Relaxed structures: Au2PCl

In Au2PCl, every P atom was replaced by As, Sb or Bi. Each began in the structure of Au2PCl, and the atoms and the lattice relaxed within its symmetry.

Au2PCl (R3m), unstable to distortion according to a learned potential, relaxed in PBEsol (GPAW):
{"group": "R3m", "cell": {"a": 3.637, "c": 22.862}, "sites": [["Au", "3a", 0, 0, 0.5001], ["Au", "3a", 0, 0, 0.9792], ["Cl", "3a", 0, 0, 0.389], ["P", "3a", 0, 0, 0.8817]]}

Au2AsCl (R3m), held on the lattice of Au2PCl, relaxed in PBEsol (GPAW):
{"group": "R3m", "cell": {"a": 3.637, "c": 22.86}, "sites": [["As", "3a", 0, 0, 0.8831], ["Au", "3a", 0, 0, 0.494], ["Au", "3a", 0, 0, 0.9845], ["Cl", "3a", 0, 0, 0.3884]]}
